Relaxed structures: LiMnPO4

Films of LiMnPO4 with (100) faces were cut to different thicknesses. Each has the bulk's composition, and bare surfaces. The in-plane lattice was held at the bulk's, and all atoms relaxed.

The (100) surface of LiMnPO4 (I-4), 4.8 Å film, spin-polarized, relaxed in PBEsol (Quantum ESPRESSO):
14
Lattice="7.4511 0 0 0 4.8348 0 0 0 17.2578" pbc="T T F"
O 3.118 0.306 7.29
Li 0.09 2.157 7.309
O 1.839 3.013 7.474
O 0.503 0.323 7.573
Mn 3.676 2.181 7.577
O 5.676 2.629 7.769
P 1.864 4.505 7.922
P 5.589 2.747 9.336
O 1.951 4.623 9.489
Mn 7.402 0.236 9.681
O 4.228 2.094 9.685
O 5.564 4.24 9.784
Li 3.815 0.26 9.949
O 6.843 2.112 9.968

The (100) surface of LiMnPO4 (I-4), 7.2 Å film, spin-polarized, relaxed in PBEsol (Quantum ESPRESSO):
21
Lattice="7.4511 0 0 0 4.8348 0 0 0 19.6725" pbc="T T F"
O 2.772 0.785 6.508
O 1.182 3.593 6.655
P 1.897 4.707 7.389
Li 0.063 2.429 7.53
Mn 3.249 2.273 7.65
O 0.931 0.825 8.203
O 2.837 4.012 8.467
O 4.704 1.528 8.916
O 6.477 3.317 8.94
Mn 0.06 0 9.836
Li 3.881 0 9.836
P 5.58 2.417 9.836
O 6.477 1.518 10.733
O 4.704 3.307 10.756
O 2.837 0.823 11.206
O 0.931 4.01 11.469
Mn 3.249 2.562 12.023
Li 0.063 2.406 12.142
P 1.897 0.128 12.284
O 1.182 1.242 13.017
O 2.772 4.049 13.165

The (100) surface of LiMnPO4 (I-4), 9.7 Å film, spin-polarized, relaxed in PBEsol (Quantum ESPRESSO):
28
Lattice="7.4511 0 0 0 4.8348 0 0 0 22.0872" pbc="T T F"
O 2.77 0.808 6.517
O 1.242 3.569 6.658
P 1.907 4.717 7.394
Li 0.074 2.418 7.491
Mn 3.224 2.304 7.665
O 0.894 0.808 8.177
O 2.835 4.052 8.494
O 6.472 3.276 8.887
O 4.64 1.535 8.962
P 5.582 2.413 9.822
Mn 0.031 4.798 9.805
Li 3.795 0.027 9.924
O 6.478 1.494 10.704
O 4.764 3.349 10.755
O 1.039 3.903 11.332
O 2.752 0.923 11.384
Li 0.069 2.391 12.163
P 1.856 0.005 12.265
Mn 3.756 2.454 12.282
O 0.914 0.882 13.125
O 2.746 3.976 13.2
O 6.561 3.2 13.594
O 4.62 1.609 13.91
Mn 6.95 0.114 14.422
Li 3.799 4.834 14.596
P 5.632 2.535 14.693
O 4.967 3.683 15.43
O 6.495 1.609 15.57

The (100) surface of LiMnPO4 (I-4), 12.1 Å film, spin-polarized, relaxed in PBEsol (Quantum ESPRESSO):
35
Lattice="7.4511 0 0 0 4.8348 0 0 0 24.5019" pbc="T T F"
O 2.777 0.784 6.523
O 1.249 3.546 6.656
P 1.906 4.696 7.396
Li 0.071 2.405 7.489
Mn 3.222 2.285 7.668
O 0.888 0.79 8.17
O 2.828 4.031 8.503
O 6.471 3.275 8.881
O 4.652 1.523 8.959
P 5.587 2.408 9.82
Mn 0.02 4.801 9.807
Li 3.811 0.011 9.909
O 6.484 1.503 10.711
O 4.763 3.341 10.751
O 2.746 0.888 11.337
O 0.972 3.911 11.37
P 1.856 0 12.251
Mn 3.733 2.417 12.251
Li 7.42 2.417 12.251
O 0.972 0.924 13.132
O 2.746 3.947 13.165
O 4.763 1.494 13.75
O 6.484 3.331 13.791
Li 3.811 4.824 14.592
Mn 0.02 0.034 14.695
P 5.587 2.426 14.682
O 4.652 3.312 15.543
O 6.471 1.56 15.62
O 2.828 0.804 15.999
O 0.888 4.045 16.332
Mn 3.222 2.55 16.834
Li 0.071 2.43 17.013
P 1.906 0.139 17.106
O 1.249 1.289 17.846
O 2.777 4.051 17.979
